Relaxed structures: Na5AuCl4

In Na5AuCl4, a fraction x of the Cl atoms was replaced by Br. Every composition used one cell of 10 atoms with 4 of these sites, and the atoms and the lattice relaxed.

Na5AuCl4 (C2/m), relaxed in SOGGA (VASP):
{"group": "C2/m", "cell": {"a": 13.371, "b": 3.951, "c": 9.892, "beta": 119.8}, "sites": [["Au", "2c", 0, 0, 0.5], ["Cl", "4i", 0.0983, 0.5, 0.901], ["Cl", "4i", 0.2021, 0, 0.2958], ["Na", "2a", 0, 0, 0], ["Na", "4i", 0.1079, 0.5, 0.3915], ["Na", "4i", 0.2039, 0, 0.8107]]}

Na5AuBrCl3 (Cm), relaxed in PBEsol (VASP):
{"group": "Cm", "cell": {"a": 13.483, "b": 4.019, "c": 10.047, "beta": 119.82}, "sites": [["Au", "2a", 0.4955, 0.5, 0.5006], ["Br", "2a", 0.2047, 0, 0.2983], ["Cl", "2a", 0.0994, 0.5, 0.8999], ["Cl", "2a", 0.2986, 0.5, 0.7072], ["Cl", "2a", 0.4018, 0, 0.0941], ["Na", "2a", 0.1026, 0.5, 0.3982], ["Na", "2a", 0.2026, 0, 0.8076], ["Na", "2a", 0.3009, 0.5, 0.1813], ["Na", "2a", 0.3954, 0, 0.618], ["Na", "2a", 0.4983, 0.5, 0.9947]]}

Na5AuBrCl3 (Cm), relaxed in r2SCAN (VASP):
{"group": "Cm", "cell": {"a": 13.472, "b": 4.022, "c": 10.028, "beta": 119.73}, "sites": [["Au", "2a", 0.0039, 0, 0.4991], ["Br", "2a", 0.2959, 0.5, 0.7019], ["Cl", "2a", 0.0987, 0.5, 0.9063], ["Cl", "2a", 0.201, 0, 0.2927], ["Cl", "2a", 0.4006, 0, 0.0998], ["Na", "2a", 0.0021, 0, 0.0058], ["Na", "2a", 0.1041, 0.5, 0.3817], ["Na", "2a", 0.199, 0, 0.8187], ["Na", "2a", 0.2977, 0.5, 0.1926], ["Na", "2a", 0.397, 0, 0.6014]]}

Na5AuBrCl3 (Cm), relaxed in SOGGA (VASP):
{"group": "Cm", "cell": {"a": 13.453, "b": 4.006, "c": 10.031, "beta": 119.86}, "sites": [["Au", "2a", 0.005, 0, 0.4997], ["Br", "2a", 0.2947, 0.5, 0.7014], ["Cl", "2a", 0.0979, 0.5, 0.9058], ["Cl", "2a", 0.2017, 0, 0.2929], ["Cl", "2a", 0.4006, 0, 0.1002], ["Na", "2a", 0.0015, 0, 0.0052], ["Na", "2a", 0.1048, 0.5, 0.3819], ["Na", "2a", 0.199, 0, 0.8189], ["Na", "2a", 0.2976, 0.5, 0.1926], ["Na", "2a", 0.3972, 0, 0.6015]]}

Na5AuBr2Cl2 (C2/m), relaxed in PBEsol (VASP):
{"group": "C2/m", "cell": {"a": 13.594, "b": 4.074, "c": 10.165, "beta": 119.83}, "sites": [["Au", "2c", 0, 0, 0.5], ["Br", "4i", 0.2045, 0, 0.2962], ["Cl", "4i", 0.0991, 0.5, 0.9039], ["Na", "2a", 0, 0, 0], ["Na", "4i", 0.099, 0.5, 0.3881], ["Na", "4i", 0.1982, 0, 0.8154]]}

Na5AuBr2Cl2 (C2/m), relaxed in r2SCAN (VASP):
{"group": "C2/m", "cell": {"a": 13.599, "b": 4.08, "c": 10.149, "beta": 119.78}, "sites": [["Au", "2c", 0, 0, 0.5], ["Br", "4i", 0.2036, 0, 0.2961], ["Cl", "4i", 0.0995, 0.5, 0.9037], ["Na", "2a", 0, 0, 0], ["Na", "4i", 0.0987, 0.5, 0.3884], ["Na", "4i", 0.1985, 0, 0.8142]]}

Na5AuBr2Cl2 (C2/m), relaxed in SOGGA (VASP):
{"group": "C2/m", "cell": {"a": 13.559, "b": 4.061, "c": 10.146, "beta": 119.87}, "sites": [["Au", "2c", 0, 0, 0.5], ["Br", "4i", 0.205, 0, 0.2965], ["Cl", "4i", 0.099, 0.5, 0.9039], ["Na", "2a", 0, 0, 0], ["Na", "4i", 0.0991, 0.5, 0.388], ["Na", "4i", 0.1981, 0, 0.8154]]}

Na5AuBr3Cl (Cm), relaxed in PBEsol (VASP):
{"group": "Cm", "cell": {"a": 13.789, "b": 4.12, "c": 10.234, "beta": 119.74}, "sites": [["Au", "2a", 0.4973, 0.5, 0.4976], ["Br", "2a", 0.2034, 0, 0.2992], ["Br", "2a", 0.2981, 0.5, 0.7041], ["Br", "2a", 0.4018, 0, 0.0984], ["Cl", "2a", 0.0994, 0.5, 0.901], ["Na", "2a", 0.0052, 0, 0.9961], ["Na", "2a", 0.1038, 0.5, 0.3983], ["Na", "2a", 0.1946, 0, 0.8066], ["Na", "2a", 0.2947, 0.5, 0.1872], ["Na", "2a", 0.4017, 0, 0.6115]]}

Na5AuBr3Cl (Cm), relaxed in r2SCAN (VASP):
{"group": "Cm", "cell": {"a": 13.791, "b": 4.129, "c": 10.226, "beta": 119.69}, "sites": [["Au", "2a", 0.0023, 0, 0.5019], ["Br", "2a", 0.0987, 0.5, 0.9018], ["Br", "2a", 0.2015, 0, 0.296], ["Br", "2a", 0.297, 0.5, 0.701], ["Cl", "2a", 0.4005, 0, 0.0986], ["Na", "2a", 0.0975, 0.5, 0.3878], ["Na", "2a", 0.2055, 0, 0.8126], ["Na", "2a", 0.3055, 0.5, 0.1939], ["Na", "2a", 0.3964, 0, 0.6024], ["Na", "2a", 0.495, 0.5, 0.0039]]}

Na5AuBr3Cl (Cm), relaxed in SOGGA (VASP):
{"group": "Cm", "cell": {"a": 13.754, "b": 4.107, "c": 10.21, "beta": 119.77}, "sites": [["Au", "2a", 0.497, 0.5, 0.4972], ["Br", "2a", 0.2038, 0, 0.2995], ["Br", "2a", 0.2979, 0.5, 0.7042], ["Br", "2a", 0.4021, 0, 0.0986], ["Cl", "2a", 0.0993, 0.5, 0.9008], ["Na", "2a", 0.0053, 0, 0.9963], ["Na", "2a", 0.1039, 0.5, 0.3984], ["Na", "2a", 0.1945, 0, 0.8065], ["Na", "2a", 0.2948, 0.5, 0.187], ["Na", "2a", 0.4014, 0, 0.6115]]}

Na5AuBr4 (C2/m), relaxed in PBEsol (VASP):
{"group": "C2/m", "cell": {"a": 13.96, "b": 4.169, "c": 10.308, "beta": 119.64}, "sites": [["Au", "2c", 0, 0, 0.5], ["Br", "4i", 0.099, 0.5, 0.8989], ["Br", "4i", 0.2012, 0, 0.2992], ["Na", "2a", 0, 0, 0], ["Na", "4i", 0.1028, 0.5, 0.3981], ["Na", "4i", 0.2012, 0, 0.8033]]}

Na5AuBr4 (C2/m), relaxed in r2SCAN (VASP):
{"group": "C2/m", "cell": {"a": 13.982, "b": 4.179, "c": 10.308, "beta": 119.62}, "sites": [["Au", "2c", 0, 0, 0.5], ["Br", "4i", 0.0991, 0.5, 0.8993], ["Br", "4i", 0.2011, 0, 0.2993], ["Na", "2a", 0, 0, 0], ["Na", "4i", 0.1026, 0.5, 0.3976], ["Na", "4i", 0.2011, 0, 0.8032]]}

Na5AuBr4 (C2/m), relaxed in SOGGA (VASP):
{"group": "C2/m", "cell": {"a": 13.924, "b": 4.154, "c": 10.284, "beta": 119.67}, "sites": [["Au", "2c", 0, 0, 0.5], ["Br", "4i", 0.0989, 0.5, 0.8988], ["Br", "4i", 0.2014, 0, 0.2993], ["Na", "2a", 0, 0, 0], ["Na", "4i", 0.1029, 0.5, 0.3978], ["Na", "4i", 0.2012, 0, 0.8033]]}
